Relaxed structures: Mg2PdAl

Films of Mg2PdAl with (0001) faces were cut to different thicknesses. Each has the bulk's composition, and bare surfaces. Indices refer to the conventional cell of the ordered crystal (P63/mmc). The in-plane lattice was held at the bulk's, and all atoms relaxed.

The (0001) surface of Mg2PdAl (P63/mmc), 4.3 Å film, relaxed in r2SCAN:
4
Lattice="4.3874 0 0 -2.1937 3.7996 0 0 0 15.9099" pbc="T T F"
Mg 2.194 1.267 6.581
Al 0 0 7.955
Pd 0 2.533 7.955
Mg 2.194 1.267 9.329

The (0001) surface of Mg2PdAl (P63/mmc), 4.3 Å film, relaxed in PBEsol:
4
Lattice="4.3795 0 0 -2.1898 3.7928 0 0 0 15.9099" pbc="T T F"
Mg 2.19 1.264 6.574
Al 0 0 7.955
Pd 0 2.529 7.955
Mg 2.19 1.264 9.336

The (0001) surface of Mg2PdAl (P63/mmc), 8.6 Å film, relaxed in r2SCAN:
8
Lattice="4.3874 0 0 -2.1937 3.7996 0 0 0 20.2006" pbc="T T F"
Mg 2.194 1.267 6.596
Al 0 0 7.95
Pd 0 2.533 7.969
Mg 2.194 1.267 9.423
Mg 0 2.533 10.777
Pd 2.194 1.267 12.232
Al 0 0 12.251
Mg 0 2.533 13.605

The (0001) surface of Mg2PdAl (P63/mmc), 8.6 Å film, relaxed in PBEsol:
8
Lattice="4.3795 0 0 -2.1898 3.7928 0 0 0 20.2006" pbc="T T F"
Mg 2.19 1.264 6.607
Al 0 0 7.987
Pd 0 2.529 7.98
Mg 2.19 1.264 9.439
Mg 0 2.529 10.761
Al 0 0 12.214
Pd 2.19 1.264 12.221
Mg 0 2.529 13.593

The (0001) surface of Mg2PdAl (P63/mmc), 12.9 Å film, relaxed in r2SCAN:
12
Lattice="4.3874 0 0 -2.1937 3.7996 0 0 0 24.4914" pbc="T T F"
Mg 2.194 1.267 6.558
Al 0 0 7.923
Pd 0 2.533 7.943
Mg 2.194 1.267 9.415
Mg 0 2.533 10.793
Al 0 0 12.246
Pd 2.194 1.267 12.246
Mg 0 2.533 13.699
Mg 2.194 1.267 15.076
Pd 0 2.533 16.548
Al 0 0 16.569
Mg 2.194 1.267 17.933

The (0001) surface of Mg2PdAl (P63/mmc), 12.9 Å film, relaxed in PBEsol:
12
Lattice="4.3795 0 0 -2.1898 3.7928 0 0 0 24.4914" pbc="T T F"
Mg 2.19 1.264 6.584
Al 0 0 7.976
Pd 0 2.529 7.969
Mg 2.19 1.264 9.446
Mg 0 2.529 10.793
Al 0 0 12.246
Pd 2.19 1.264 12.246
Mg 0 2.529 13.698
Mg 2.19 1.264 15.045
Al 0 0 16.515
Pd 0 2.529 16.523
Mg 2.19 1.264 17.908

The (0001) surface of Mg2PdAl (P63/mmc), 17.2 Å film, relaxed in r2SCAN:
16
Lattice="4.3874 0 0 -2.1937 3.7996 0 0 0 28.7821" pbc="T T F"
Mg 2.194 1.267 6.557
Al 0 0 7.923
Pd 0 2.533 7.936
Mg 2.194 1.267 9.407
Mg 0 2.533 10.789
Al 0 0 12.239
Pd 2.194 1.267 12.229
Mg 0 2.533 13.695
Mg 2.194 1.267 15.087
Al 0 0 16.543
Pd 0 2.533 16.553
Mg 2.194 1.267 17.993
Mg 0 2.533 19.375
Pd 2.194 1.267 20.846
Al 0 0 20.859
Mg 0 2.533 22.225

The (0001) surface of Mg2PdAl (P63/mmc), 17.2 Å film, relaxed in PBEsol:
16
Lattice="4.3795 0 0 -2.1898 3.7928 0 0 0 28.7821" pbc="T T F"
Mg 2.19 1.264 6.596
Al 0 0 7.987
Pd 0 2.529 7.976
Mg 2.19 1.264 9.451
Mg 0 2.529 10.805
Pd 2.19 1.264 12.246
Al 0 0 12.257
Mg 0 2.529 13.709
Mg 2.19 1.264 15.073
Al 0 0 16.525
Pd 0 2.529 16.536
Mg 2.19 1.264 17.977
Mg 0 2.529 19.331
Al 0 0 20.795
Pd 2.19 1.264 20.806
Mg 0 2.529 22.186
